Relaxed structures: Si7C4Ge3

The amount of N in Si7C4Ge3 was varied, by putting it in place of one C atom (site 1 of 2) in cells of 28 and 14 atoms. In each cell the atoms and the lattice relaxed.

Si7C4Ge3 (Imm2), relaxed in PBEsol (VASP):
{"group": "Imm2", "cell": {"a": 3.187, "b": 25.098, "c": 4.824}, "sites": [["C", "4d", 0, 0.0715, 0.9913], ["C", "4d", 0, 0.3696, 0.9917], ["Ge", "2b", 0, 0.5, 0.9806], ["Ge", "4d", 0, 0.2072, 0.9714], ["Si", "2a", 0, 0, 0.8325], ["Si", "4d", 0, 0.1258, 0.7133], ["Si", "4d", 0, 0.2994, 0.8391], ["Si", "4d", 0, 0.4229, 0.7116]]}

Si7C4Ge3 (Imm2), relaxed in rSCAN (VASP):
{"group": "Imm2", "cell": {"a": 3.343, "b": 24.472, "c": 4.833}, "sites": [["C", "4d", 0, 0.0722, 0.006], ["C", "4d", 0, 0.3679, 0.0041], ["Ge", "2b", 0, 0.5, 0.0103], ["Ge", "4d", 0, 0.2087, 0.01], ["Si", "2a", 0, 0, 0.1802], ["Si", "4d", 0, 0.1284, 0.2872], ["Si", "4d", 0, 0.299, 0.1851], ["Si", "4d", 0, 0.4224, 0.2873]]}

Si7C4Ge3 (Imm2), relaxed in PBE (CP2K):
{"group": "Imm2", "cell": {"a": 3.229, "b": 25.209, "c": 4.867}, "sites": [["C", "4d", 0, 0.0717, 0.9916], ["C", "4d", 0, 0.3697, 0.9922], ["Ge", "2b", 0, 0.5, 0.9815], ["Ge", "4d", 0, 0.2072, 0.9751], ["Si", "2a", 0, 0, 0.8314], ["Si", "4d", 0, 0.1258, 0.7126], ["Si", "4d", 0, 0.2997, 0.8363], ["Si", "4d", 0, 0.4228, 0.7109]]}

N substituting for C (site 1 of 2) in Si7C4Ge3 (Imm2), 12.5% N, relaxed in PBEsol (VASP):
28
Lattice="3.0443 -0.0207 -4.8379 3.0576 0.0469 4.8475 -1.5769 -12.908 -2.51" pbc="T T T"
Si 1.479 -9.675 -6.021
C 2.955 -9.569 -4.815
Ge 2.904 -5.337 -4.807
C 3.046 -1.852 -4.784
Si 2.569 -7.746 -4.174
Si 3.161 -0.016 -4.139
Si -0.05 -10.999 -3.578
Si 2.969 -10.895 -3.496
Si 3.038 -3.237 -3.476
C 4.528 -11.035 -2.463
C 1.437 -11.05 -2.419
Ge 1.551 -0.04 -2.359
C 1.558 -3.312 -2.303
C 4.548 -3.313 -2.344
Ge 4.53 0.004 -2.184
Ge 1.541 -7.504 -1.987
Si 4.327 -5.185 -1.832
Si 1.343 -12.884 -1.735
Si 1.824 -5.084 -1.58
Si 1.446 -9.691 -1.087
Si 1.548 -1.974 -1.01
Si 4.555 -2.004 -0.986
N 3.007 -9.741 -0.103
C 3.047 -1.803 0.124
Si 3.144 -7.691 0.212
Ge 3.165 -5.251 0.451
Si 3.072 -3.15 1.477
Ge 1.801 -7.553 2.301

N substituting for C (site 1 of 2) in Si7C4Ge3 (Imm2), 12.5% N, relaxed in PBE (CP2K):
28
Lattice="3.0701 -0.017 -4.884 3.0877 0.0472 4.8963 -1.6005 -13.0203 -2.5298" pbc="T T T"
Si 1.481 -9.776 -6.072
C 2.968 -9.668 -4.859
Ge 2.939 -5.375 -4.865
C 3.073 -1.864 -4.835
Si 2.567 -7.826 -4.212
Si 3.199 -0.014 -4.173
Si -0.062 -11.104 -3.603
Si 2.985 -10.987 -3.518
Si 3.067 -3.243 -3.505
C 4.558 -11.133 -2.485
C 1.439 -11.147 -2.442
C 4.588 -3.316 -2.367
Ge 1.559 -0.042 -2.389
C 1.57 -3.321 -2.332
Ge 4.573 0.009 -2.197
Ge 1.574 -7.574 -1.983
Si 4.348 -5.198 -1.84
Si 1.332 -12.999 -1.748
Si 1.854 -5.105 -1.602
Si 1.449 -9.789 -1.089
Si 1.561 -1.989 -1.019
Si 4.597 -2.014 -0.988
N 3.023 -9.847 -0.097
C 3.072 -1.822 0.12
Si 3.182 -7.755 0.229
Ge 3.187 -5.285 0.457
Si 3.099 -3.168 1.496
Ge 1.81 -7.619 2.326

N substituting for C (site 1 of 2) in Si7C4Ge3 (Imm2), 25% N, relaxed in PBEsol (VASP):
14
Lattice="-3.0097 0 0 0 -0.0814 -4.6556 1.5049 -13.9914 -2.5171" pbc="T T T"
Si -1.505 -10.746 -5.89
N 0 -10.914 -4.917
C 0 -2.011 -4.586
Ge 0 -5.663 -4.305
Si 0 -8.087 -4.197
Si 0 -0.089 -4.075
Si 0 -12.055 -3.598
Si 0 -3.403 -3.313
C -1.505 -12.08 -2.519
C -1.505 -3.513 -2.225
Ge -1.505 -0.12 -2.196
Ge -1.505 -8.283 -1.926
Si -1.505 -5.403 -1.776
Si -1.505 -2.134 -1.005

N substituting for C (site 1 of 2) in Si7C4Ge3 (Imm2), 25% N, relaxed in rSCAN (VASP):
14
Lattice="-3.0303 0 0 0 -0.1163 -4.6702 1.5152 -14.0821 -2.6281" pbc="T T T"
Si -1.515 -10.897 -6.038
N 0 -11.089 -5.094
C 0 -2.054 -4.621
Ge 0 -5.68 -4.347
Si 0 -8.101 -4.176
Si 0 -0.131 -4.077
Si 0 -12.175 -3.744
Si 0 -3.427 -3.32
C -1.515 -12.187 -2.678
C -1.515 -3.506 -2.242
Ge -1.515 -0.146 -2.228
Ge -1.515 -8.376 -1.979
Si -1.515 -5.374 -1.737
Si -1.515 -2.134 -1.015

N substituting for C (site 1 of 2) in Si7C4Ge3 (Imm2), 25% N, relaxed in PBE (CP2K):
14
Lattice="-3.041 0 0 0 -0.0968 -4.7184 1.5205 -14.1636 -2.5944" pbc="T T T"
Si -1.521 -10.937 -6.026
N 0 -11.116 -5.05
C 0 -2.049 -4.665
Ge 0 -5.714 -4.371
Si 0 -8.164 -4.243
Si 0 -0.113 -4.123
Si 0 -12.232 -3.7
Si 0 -3.421 -3.353
C -1.521 -12.251 -2.622
C -1.521 -3.522 -2.267
Ge -1.521 -0.137 -2.235
Ge -1.521 -8.409 -1.947
Si -1.521 -5.416 -1.792
Si -1.521 -2.154 -1.02
